Computed properties of TlYSe2 (I4/mcm)

This crystal was built from TlInSe2 (I4/mcm) by replacing In by Y.

r2SCAN: meta-GGA DFT (VASP), gave the structure
G0W0@PBE: many-body GW (VASP), at the r2SCAN geometry
PBEsol: plane-wave DFT (VASP), relaxed for itself
PET-OMAD-S: machine-learned potential, relaxed for itself

Computing times, on virtual CPUs of a shared Intel Xeon server
Method | k-points | One run
r2SCAN (VASP) | 5×5×5 | not given
r2SCAN (GPAW) | 5×5×5 | 4.6 min on 6 CPUs
PBEsol (VASP) | 5×5×5 | not given
SCAN (GPAW) | 5×5×5 | 4.3 min on 4 CPUs
HSE06@PBE (GPAW) | 3×3×3 | 1.8 min on 2 CPUs
G0W0@PBE (VASP) | 2×2×2 | not given
PET-OMAD-S | n/a | under 1 s on 1 CPU
One run is the wall time to compute the 8-atom cell from scratch, at fixed geometry with those k-points, plus any analysis of its bands, orbitals and charges, which differs between methods.

A machine-learned potential finds that this structure, once disturbed, distorts and gains at least 91 meV per atom. The G0W0@PBE gap is rough, as its k-mesh is coarse. Spin-orbit coupling is left out of the properties listed below, though the crystal holds Tl.

Property | Method and value
Band gap (eV) | r2SCAN gives 1.70, G0W0@PBE gives 2.12, PBEsol gives 0.67
Formation energy (eV/atom) | r2SCAN gives −1.374, PBEsol gives −1.132, PET-OMAD-S gives −1.147
Volume per atom (Å³) | r2SCAN gives 30.15, PBEsol gives 27.64, PET-OMAD-S gives 27.56
Harmonic-mean electron mass (m_e) | r2SCAN gives 0.381, PBEsol gives 0.297
Harmonic-mean hole mass (m_e) | r2SCAN gives 0.51, PBEsol gives 0.33
Highest TO phonon at Γ (cm⁻¹) | PBEsol gives 222, PET-OMAD-S gives 224

In r2SCAN the gap is indirect; the valence edge is mainly Se p and Tl s; the conduction edge is mainly Y d and Tl p. Local-orbital vdW-DF2 in the program SIESTA disagrees on the volume per atom, giving 33.72 Å³.

At 0 K, PBEsol finds a vibration that is very soft or unstable.

{"space_group": "I4/mcm (No. 140)", "abc_angstrom": [8.039, 8.039, 7.463], "angles": [90, 90, 90], "sites": [["Se", "8h", 0.1787, 0.3213, 0], ["Y", "4b", 0, 0.5, 0.25], ["Tl", "4a", 0, 0, 0.25]]}